Relaxed structures: KAgO2

In KAgO2, every K atom was replaced by Li, Na or Cs. Each began in the structure of KAgO2, and the atoms and the lattice relaxed within its symmetry.

KAgO2 (C2/c), relaxed in AM05 (VASP):
{"group": "C2/c", "cell": {"a": 6.759, "b": 8.741, "c": 5.779, "beta": 109.14}, "sites": [["Ag", "4a", 0, 0, 0], ["K", "4e", 0, 0.3583, 0.75], ["O", "8f", 0.2039, 0.0505, 0.8282]]}

KAgO2 (C2/c), relaxed in MS1 (VASP):
{"group": "C2/c", "cell": {"a": 6.797, "b": 8.717, "c": 5.799, "beta": 108.95}, "sites": [["Ag", "4a", 0, 0, 0], ["K", "4e", 0, 0.3585, 0.25], ["O", "8f", 0.204, 0.0501, 0.3276]]}

KAgO2 (C2/c), relaxed in HSEsol+SOC (our DFT code):
{"group": "C2/c", "cell": {"a": 6.72, "b": 8.478, "c": 5.73, "beta": 109.63}, "sites": [["Ag", "4a", 0, 0, 0], ["K", "4e", 0, 0.3613, 0.75], ["O", "8f", 0.2034, 0.0483, 0.8301]]}

LiAgO2 (C2/c), unstable to distortion according to a learned potential, relaxed in PBEsol (our DFT code):
{"group": "C2/c", "cell": {"a": 5.464, "b": 6.092, "c": 5.73, "beta": 103.95}, "sites": [["Ag", "4a", 0, 0, 0], ["Li", "4e", 0, 0.3934, 0.75], ["O", "8f", 0.2411, 0.0976, 0.8057]]}

LiAgO2 (C2/c), unstable to distortion according to a learned potential, relaxed in r2SCAN (our DFT code):
{"group": "C2/c", "cell": {"a": 5.479, "b": 6.075, "c": 5.748, "beta": 104.11}, "sites": [["Ag", "4a", 0, 0, 0], ["Li", "4e", 0, 0.3946, 0.75], ["O", "8f", 0.2422, 0.097, 0.8065]]}

LiAgO2 (C2/c), unstable to distortion according to a learned potential, relaxed in AM05 (VASP):
{"group": "C2/c", "cell": {"a": 5.503, "b": 6.184, "c": 5.732, "beta": 103.93}, "sites": [["Ag", "4a", 0, 0, 0], ["Li", "4e", 0, 0.3916, 0.25], ["O", "8f", 0.2394, 0.0934, 0.3056]]}

LiAgO2 (C2/c), unstable to distortion according to a learned potential, relaxed in r2SCAN+D4 (our DFT code):
{"group": "C2/c", "cell": {"a": 5.447, "b": 6.018, "c": 5.736, "beta": 104.13}, "sites": [["Ag", "4a", 0, 0, 0], ["Li", "4e", 0, 0.3952, 0.75], ["O", "8f", 0.2432, 0.0993, 0.8065]]}

LiAgO2 (C2/c), unstable to distortion according to a learned potential, relaxed in HSEsol+SOC (our DFT code):
{"group": "C2/c", "cell": {"a": 5.462, "b": 6.086, "c": 5.668, "beta": 104.52}, "sites": [["Ag", "4a", 0, 0, 0], ["Li", "4e", 0, 0.3949, 0.75], ["O", "8f", 0.2398, 0.0894, 0.8082]]}

NaAgO2 (C2/c), unstable to distortion according to a learned potential, relaxed in HSE06 (our DFT code):
{"group": "C2/c", "cell": {"a": 6.284, "b": 7.284, "c": 5.733, "beta": 110.85}, "sites": [["Ag", "4a", 0, 0, 0], ["Na", "4e", 0, 0.3802, 0.75], ["O", "8f", 0.221, 0.0617, 0.836]]}

NaAgO2 (C2/c), unstable to distortion according to a learned potential, relaxed in AM05 (VASP):
{"group": "C2/c", "cell": {"a": 6.256, "b": 7.392, "c": 5.722, "beta": 110.11}, "sites": [["Ag", "4a", 0, 0, 0], ["Na", "4e", 0, 0.3755, 0.25], ["O", "8f", 0.2214, 0.0667, 0.3329]]}

NaAgO2 (C2/c), unstable to distortion according to a learned potential, relaxed in r2SCAN+D4 (our DFT code):
{"group": "C2/c", "cell": {"a": 6.194, "b": 6.986, "c": 5.738, "beta": 110.49}, "sites": [["Ag", "4a", 0, 0, 0], ["Na", "4e", 0, 0.3821, 0.75], ["O", "8f", 0.2252, 0.0716, 0.8346]]}

NaAgO2 (C2/c), unstable to distortion according to a learned potential, relaxed in HSEsol+SOC (our DFT code):
{"group": "C2/c", "cell": {"a": 6.218, "b": 7.134, "c": 5.68, "beta": 110.82}, "sites": [["Ag", "4a", 0, 0, 0], ["Na", "4e", 0, 0.381, 0.75], ["O", "8f", 0.2213, 0.0638, 0.8358]]}

CsAgO2 (C2/c), relaxed in AM05 (VASP):
{"group": "C2/c", "cell": {"a": 7.153, "b": 9.973, "c": 5.832, "beta": 107.88}, "sites": [["Ag", "4a", 0, 0, 0], ["Cs", "4e", 0, 0.3484, 0.25], ["O", "8f", 0.1918, 0.0394, 0.3223]]}

CsAgO2 (C2/c), relaxed in MS1 (VASP):
{"group": "C2/c", "cell": {"a": 7.193, "b": 10.069, "c": 5.836, "beta": 106.97}, "sites": [["Ag", "4a", 0, 0, 0], ["Cs", "4e", 0, 0.348, 0.25], ["O", "8f", 0.1914, 0.0393, 0.319]]}

CsAgO2 (C2/c), relaxed in r2SCAN+D4 (our DFT code):
{"group": "C2/c", "cell": {"a": 7.107, "b": 9.804, "c": 5.808, "beta": 106.87}, "sites": [["Ag", "4a", 0, 0, 0], ["Cs", "4e", 0, 0.3479, 0.75], ["O", "8f", 0.1933, 0.0424, 0.8187]]}

CsAgO2 (C2/c), relaxed in HSEsol+SOC (our DFT code):
{"group": "C2/c", "cell": {"a": 7.11, "b": 9.725, "c": 5.777, "beta": 108.26}, "sites": [["Ag", "4a", 0, 0, 0], ["Cs", "4e", 0, 0.3498, 0.75], ["O", "8f", 0.1913, 0.0368, 0.8238]]}
